SrPbTi6O14 (Pm)

SrPbTi6O14 was built from PbTi3O7 (P21/m) by replacing 50% of the Pb by Sr in an ordered pattern.

r2SCAN: meta-GGA DFT (VASP), gave the structure
G0W0@HSE06: many-body GW (VASP), at the r2SCAN geometry

Computing times, on virtual CPUs of a shared Intel Xeon server
Method | k-points | One run
r2SCAN (VASP) | 3×6×2 | 4.2 min on 4 CPUs
r2SCAN0 (VASP) | 2×3×1 | 6 min on 8 CPUs
HSE06 (VASP) | 2×3×1 | 5 min on 8 CPUs
G0W0@HSE06 (VASP) | 2×4×1 | 72 min on 16 CPUs
evGW0@PBEsol (VASP) | 2×4×1 | 27 min on 16 CPUs
One run is the wall time to compute the 22-atom cell from scratch, at fixed geometry with those k-points, plus any analysis of its bands, orbitals and charges, which differs between methods.

The G0W0@HSE06 gap is rough, as its basis and k-mesh aren't fully converged. Spin-orbit coupling is left out of the properties listed below, though the crystal holds Pb. Optical values are for the mean permittivity over polarisations, from direct transitions, broadened by 0.1 eV or more, and lack excitons, local fields and phonons. They have a k-mesh of their own (4×8×4), which can leave them a few per cent off. For G0W0@HSE06 they come from the transitions of r2SCAN, all moved by the difference between the direct gaps, which can jump by a few tenths of an eV where that gap changes its k-point or its bands. The onset of absorption is not the band gap. In tests on known crystals, it was typically 23% too low in PBEsol and 8% too low in r2SCAN.

The crystal is monoclinic (Pm). Its primitive cell in extended XYZ format, in Å:
22
Lattice="6.6278 0 0.0102 0 3.8141 0 -1.5114 0 10.6417" pbc="T T T"
O 0.412 2.861 8.762
O 4.699 0.954 1.876
O 1.625 2.861 5.066
O 3.482 0.954 5.541
O 3.036 2.861 0.784
O 2.057 0.954 9.852
O 2.648 2.861 7.575
O 2.479 0.954 3.059
O 4.422 2.861 4.06
O 0.732 0.954 6.533
O 4.07 2.861 10.027
O 1.019 0.954 0.702
O 5.366 2.861 6.708
O -0.198 0.954 3.794
Ti 0.672 2.861 6.981
Ti 4.403 0.954 3.654
Ti 2.316 2.861 9.567
Ti 2.815 0.954 1.061
Ti 3.743 2.861 6.024
Ti 1.374 0.954 4.632
Sr -0.22 2.861 1.763
Pb 5.329 0.954 9.15

At 0 K, the machine-learned potential MACE-MPA-0+D3(BJ) finds no imaginary vibration in a supercell of 44 atoms.

Property | r2SCAN | G0W0@HSE06
Band gap (eV) | 2.17 | 4.00
Formation energy (eV/atom) | −3.223 | n/a
Volume per atom (Å³) | 12.23 | n/a
Onset of strong absorption (10 per μm), in eV | 3.57 | 5.36

In r2SCAN the gap is indirect; the valence edge is mainly O p; the conduction edge is mainly Ti d. The self-consistent evGW0@PBEsol in the program VASP gives a band gap of 4.37 eV. TASK in the program GPAW has no result, as it didn't converge within the allowed steps. MGGAC in the program VASP has no result, as it failed a test of convergence.